Relaxed structures: NaNbCl6

Sheets with different numbers of (001) layers were taken from layered NaNbCl6, stacked as in the bulk. Each sheet stands free in vacuum, and its atoms and in-plane lattice relaxed.

NaNbCl6 (P21/c), relaxed in PBE+D3(BJ):
{"group": "P2_1/c", "cell": {"a": 6.359, "b": 6.818, "c": 18.886, "beta": 91.1}, "sites": [["Cl", "4e", 0.055, 0.6037, 0.0902], ["Cl", "4e", 0.0854, 0.5833, 0.4105], ["Cl", "4e", 0.1192, 0.1834, 0.7612], ["Cl", "4e", 0.3935, 0.2476, 0.4963], ["Cl", "4e", 0.4211, 0.5079, 0.8459], ["Cl", "4e", 0.4507, 0.5336, 0.6539], ["Na", "4e", 0.2938, 0.6914, 0.2476], ["Nb", "4e", 0.2423, 0.2147, 0.8866]]}

A sheet of NaNbCl6 (P21/c), 1 layer, relaxed in PBE+D3(BJ):
16
Lattice="6.7836 0 0 0 6.3631 0 0 0 22.3025" pbc="T T F"
Cl 5.077 3.882 6.465
Cl 0.554 5.832 8.103
Cl 4.062 0.313 8.152
Nb 5.328 4.787 8.554
Cl 6.583 2.83 9.302
Cl 3.338 3.61 9.316
Cl 5.541 5.508 10.925
Na 4.713 1.784 11.092
Na 1.322 4.396 11.21
Cl 2.149 0.672 11.378
Cl 6.73 2.57 12.986
Cl 3.191 3.35 13
Nb 1.936 1.393 13.749
Cl 3.946 0.348 14.199
Cl 0.67 5.867 14.151
Cl 1.685 2.298 15.838

A sheet of NaNbCl6 (P21/c), 2 layers, relaxed in PBE+D3(BJ):
32
Lattice="6.8012 -0.001 0 -0.0009 6.3632 0 0 0 31.7437" pbc="T T F"
Cl 5.093 3.889 6.46
Cl 0.548 5.827 8.118
Cl 4.072 0.309 8.158
Nb 5.335 4.779 8.556
Cl 6.587 2.818 9.296
Cl 3.343 3.601 9.304
Cl 5.543 5.491 10.932
Na 4.715 1.769 11.086
Na 1.308 4.39 11.186
Cl 2.156 0.651 11.366
Cl 6.747 2.547 12.952
Cl 3.18 3.359 12.957
Nb 1.943 1.396 13.73
Cl 3.973 0.39 14.187
Cl 0.702 5.863 14.172
Cl 1.683 2.327 15.797
Cl 5.117 3.669 15.946
Cl 6.098 0.133 17.572
Cl 2.828 5.606 17.557
Nb 4.857 4.6 18.014
Cl 3.62 2.637 18.787
Cl 0.054 3.449 18.791
Cl 4.644 5.345 20.377
Na 5.492 1.606 20.558
Na 2.086 4.227 20.658
Cl 1.257 0.505 20.812
Cl 3.457 2.395 22.44
Cl 0.213 3.178 22.448
Nb 1.465 1.216 23.188
Cl 6.253 0.169 23.625
Cl 2.728 5.687 23.586
Cl 1.707 2.106 25.284
